Relaxed structures: SnTe

Films of SnTe with (110) faces were cut to different thicknesses. Each has the bulk's composition, and bare surfaces. The in-plane lattice was held at the bulk's, and all atoms relaxed.

The (110) surface of SnTe (Fm-3m), 4.5 Å film, relaxed in r2SCAN (VASP):
4
Lattice="4.5084 0 0 0 6.3758 0 0 0 15.2668" pbc="T T F"
Te 2.254 0 6.621
Sn 2.254 3.188 6.734
Sn 0 0 8.533
Te 0 3.188 8.645

The (110) surface of SnTe (Fm-3m), 4.5 Å film, relaxed in PBE (VASP):
4
Lattice="4.5362 0 0 0 6.4151 0 0 0 15.2668" pbc="T T F"
Te 2.268 0 6.531
Sn 2.268 3.208 6.804
Sn 0 0 8.463
Te 0 3.208 8.736

The (110) surface of SnTe (Fm-3m), 4.5 Å film, relaxed in MS2 (VASP):
4
Lattice="4.439 0 0 0 6.2776 0 0 0 15.2668" pbc="T T F"
Te 2.219 0 6.55
Sn 2.219 3.139 6.799
Sn 0 0 8.468
Te 0 3.139 8.717

The (110) surface of SnTe (Fm-3m), 6.8 Å film, relaxed in r2SCAN (VASP):
6
Lattice="4.5084 0 0 0 6.3758 0 0 0 17.5337" pbc="T T F"
Te 2.254 0 6.617
Sn 2.254 3.188 6.67
Sn 0 0 8.767
Te 0 3.188 8.767
Te 2.254 0 10.917
Sn 2.254 3.188 10.864

The (110) surface of SnTe (Fm-3m), 6.8 Å film, relaxed in MS2 (VASP):
6
Lattice="4.439 0 0 0 6.2776 0 0 0 17.5337" pbc="T T F"
Te 2.219 0 6.634
Sn 2.219 3.139 6.702
Sn 0 0 8.767
Te 0 3.139 8.767
Sn 2.219 3.139 10.831
Te 2.219 0 10.9

The (110) surface of SnTe (Fm-3m), 9.1 Å film, relaxed in r2SCAN (VASP):
8
Lattice="4.5084 0 0 0 6.3758 0 0 0 19.8005" pbc="T T F"
Te 2.254 0 6.469
Sn 2.254 3.188 6.693
Sn 0 0 8.405
Te 0 3.188 8.631
Te 2.254 0 11.17
Sn 2.254 3.188 11.395
Sn 0 0 13.108
Te 0 3.188 13.331

The (110) surface of SnTe (Fm-3m), 9.1 Å film, relaxed in PBE (VASP):
8
Lattice="4.5362 0 0 0 6.4151 0 0 0 19.8005" pbc="T T F"
Te 2.268 0 6.418
Sn 2.268 3.208 6.728
Sn 0 0 8.381
Te 0 3.208 8.685
Te 2.268 0 11.116
Sn 2.268 3.208 11.419
Sn 0 0 13.072
Te 0 3.208 13.382

The (110) surface of SnTe (Fm-3m), 9.1 Å film, relaxed in MS2 (VASP):
8
Lattice="4.439 0 0 0 6.2776 0 0 0 19.8005" pbc="T T F"
Te 2.219 0 6.511
Sn 2.219 3.139 6.82
Sn 0 0 8.462
Te 0 3.139 8.773
Te 2.219 0 11.028
Sn 2.219 3.139 11.339
Sn 0 0 12.981
Te 0 3.139 13.289

The (110) surface of SnTe (Fm-3m), 11.3 Å film, relaxed in r2SCAN (VASP):
10
Lattice="4.5084 0 0 0 6.3758 0 0 0 22.0673" pbc="T T F"
Te 2.254 0 6.62
Sn 2.254 3.188 6.728
Sn 0 0 8.671
Te 0 3.188 8.737
Te 2.254 0 11.034
Sn 2.254 3.188 11.034
Te 0 3.188 13.33
Sn 0 0 13.396
Sn 2.254 3.188 15.339
Te 2.254 0 15.447

The (110) surface of SnTe (Fm-3m), 11.3 Å film, relaxed in MS2 (VASP):
10
Lattice="4.439 0 0 0 6.2776 0 0 0 22.0673" pbc="T T F"
Te 2.219 0 6.692
Sn 2.219 3.139 6.78
Sn 0 0 8.732
Te 0 3.139 8.79
Te 2.219 0 11.034
Sn 2.219 3.139 11.034
Sn 0 0 13.335
Te 0 3.139 13.277
Sn 2.219 3.139 15.287
Te 2.219 0 15.375
